Crystal record: Ir2PtNiGe4 (Pm)

Ir2PtNiGe4 was modelled from Ir2PtNiSi4 (Pm; itself made from PtSi by substitution) by replacing Si by Ge.

Method
The geometry is from PBE (VASP, 500 eV cutoff) under symmetry constraints. Values from the machine-learned potential PET-OMat-S follow a separate relaxation.

Computing times, on virtual CPUs of a shared server
Method | k-points | One run
PBE (VASP) | 7×10×6 | 3.3 min on 2 CPUs
LAK (VASP) | 7×10×6 | 5.6 min on 4 CPUs
PET-OMat-S | n/a | under 1 s on 1 CPU
One run is the wall time to compute the 8-atom cell from scratch, at fixed geometry with those k-points, plus any analysis of its bands, orbitals and charges, which differs between methods.

The density of states is a broadened average over interpolated bands, and can be 20% or more from the value at the Fermi level itself. The properties listed below are for a state with no moment on Ni.

Structure
The crystal is monoclinic, Pm (No. 6), with a = 5.494 Å, b = 3.669 Å, c = 6.218 Å, β = 90.0°. Its sites are Ge 1a (0.697, 0, 0.074), 1b (0.302, 1/2, 0.908), 1a (0.182, 0, 0.420), 1b (0.814, 1/2, 0.596); Ni 1a (0.003, 0, 0.798); Ir 1a (0.501, 0, 0.703), 1b (0.000, 1/2, 0.199); Pt 1b (0.502, 1/2, 0.302).

Stability
At 0 K, PET-OMat-S finds no imaginary vibration in a supercell of 64 atoms.

Properties
Property | PBE | PET-OMat-S
Formation energy (eV/atom) | −0.382 | −0.371
Volume per atom (Å³) | 15.67 | 15.67
Bulk modulus (GPa) | n/a | 153
Density of states at E_F (states/eV per atom) | 0.20 | n/a

It has no band gap in PBE.